Crystal record: AgPN2 (I-42d)

This crystal was modelled from NaPN2 (I-42d) by replacing Na by Ag.

Structure relaxed by PBEsol in the program VASP. Also run on that structure: the hybrid HSE06@PBE (GPAW). Relaxed separately: the machine-learned potential SevenNet-0.

Computing times, on virtual CPUs of a shared Intel Xeon (Granite Rapids) server
Method | k-points | One run
PBEsol (VASP) | 7×7×7 | not given
r2SCAN+D3(BJ) (our DFT code) | 7×7×7 | 30 s on 1 CPU
HSE06@PBE (GPAW) | 4×4×4 | not given
SevenNet-0 | n/a | under 1 s on 1 CPU
One run is the wall time to compute the 8-atom cell from scratch, at fixed geometry with those k-points, plus any analysis of its bands, orbitals and charges, which differs between methods.

The HSE06@PBE k-mesh misses a band edge, which was reached by a step of 0.15 eV along the PBEsol bands. The formation energy's elemental references include orthorhombic P.

Property | Method and value
Band gap (eV) | PBEsol gives 1.97, HSE06@PBE gives 3.51
Formation energy (eV/atom) | PBEsol gives −0.185, SevenNet-0 gives −0.081
Volume per atom (Å³) | PBEsol gives 10.87, SevenNet-0 gives 11.17
Mean static permittivity | PBEsol gives 11.5
Bulk modulus (GPa) | PBEsol gives 200, SevenNet-0 gives 171
Harmonic-mean electron mass (m_e) | PBEsol gives 0.460

In PBEsol the gap is indirect; the valence edge is mainly Ag d and N p; the conduction edge is mainly N s and Ag s. In our DFT code, PBEsol gives a formation energy of −0.143 eV/atom. Local-orbital PBE in the program GPAW disagrees on the harmonic-mean electron mass, giving 0.625 m_e.

At 0 K, PBEsol finds no imaginary vibration at the zone centre.

The crystal is tetragonal (I-42d). Its primitive cell in POSCAR format:
AgPN2
1.0
-2.4037 2.4037 3.7629
2.4037 -2.4037 3.7629
2.4037 2.4037 -3.7629
N Ag P
4 2 2
Direct
0.0039 0.125 0.3789
0.875 0.2539 0.8789
0.7461 0.625 0.6211
0.375 0.9961 0.1211
0.25 0.75 0.5
0.5 0.5 0
0 0 0
0.75 0.25 0.5

Ag has 4 N at 2.35 Å; P has 4 N at 1.65 Å.